Relaxed structures: TaS2

In a sheet of TaS2, a fraction x of the Ta atoms was replaced by W. Every composition used one cell of 12 atoms with 4 of these sites, and the atoms and the in-plane lattice relaxed.

A sheet of Ta3WS8, relaxed in PBE (GPAW):
12
Lattice="6.6184 0 0 -3.3092 5.7317 0 0 0 16.1333" pbc="T T F"
S 0.022 1.898 6.514
S 3.287 1.898 6.514
S -1.655 4.802 6.514
S 1.655 4.776 6.483
Ta 4.964 0.936 8.067
W 1.655 0.955 8.067
Ta 0.016 3.831 8.067
Ta 3.293 3.831 8.067
S 0.022 1.898 9.619
S 3.287 1.898 9.619
S -1.655 4.802 9.619
S 1.655 4.776 9.651

A sheet of TaW3S8, relaxed in PBE (GPAW):
12
Lattice="6.4752 0 0 -3.2376 5.6077 0 0 0 16.1206" pbc="T T F"
S 0.023 1.882 6.497
S 3.215 1.882 6.497
S 1.619 4.647 6.497
S -1.619 4.673 6.515
W 1.619 0.94 8.06
Ta 4.856 0.935 8.06
W 0.004 3.736 8.06
W 3.233 3.736 8.06
S 0.023 1.882 9.623
S 3.215 1.882 9.623
S 1.619 4.647 9.623
S -1.619 4.673 9.606
